Crystal record: ScFe5 (P6/mmm)

ScFe5 was derived from DyNi5 (P6/mmm) by replacing Dy by Sc, then replacing Ni by Fe.

Method
Structure relaxed by PBE in the program VASP. Also run on that structure: all-electron LDA (FLEUR). Relaxed separately: the machine-learned potential MACE-MPA-0.

Computing times, on virtual CPUs of a shared server
Method | k-points | One run
PBE (VASP) | 10×10×10 | not given
LDA (FLEUR) | 10×10×10 | 16 min on 2 CPUs
MACE-MPA-0 | n/a | under 1 s on 1 CPU
One run is the wall time to compute the 6-atom cell from scratch, at fixed geometry with those k-points, plus any analysis of its bands, orbitals and charges, which differs between methods.

The density of states is a broadened average over interpolated bands, and can be 20% or more from the value at the Fermi level itself. Bulk ScFe5 was computed with parallel spins. At its relaxed geometry under PBE, the lower of two antiparallel starts ends about 70 meV per magnetic atom higher, and no other order was tried.

Structure
data_ScFe5
_symmetry_space_group_name_H-M 'P6/mmm'
_symmetry_Int_Tables_number 191
_cell_length_a 4.829
_cell_length_b 4.829
_cell_length_c 3.946
_cell_angle_alpha 90
_cell_angle_beta 90
_cell_angle_gamma 120
loop_
_atom_site_label
_atom_site_fract_x
_atom_site_fract_y
_atom_site_fract_z
Fe1 0 0.5 0.5
Fe2 0.3333 0.6667 0
Sc1 0 0 0

Properties
Property | PBE | MACE-MPA-0 | LDA
Formation energy (eV/atom) | −0.066 | −0.059 | n/a
Spin moment per atom (μB) | 1.51 | n/a | 1.37
Volume per atom (Å³) | 13.28 | 13.59 | n/a
Bulk modulus (GPa) | n/a | 124 | n/a
Density of states at E_F (states/eV per atom) | 0.91 | n/a | 1.03

It has no band gap in PBE, and the states at the Fermi level are mainly Fe d.

Stability
At 0 K, MACE-MPA-0 finds no imaginary vibration in a supercell of 48 atoms.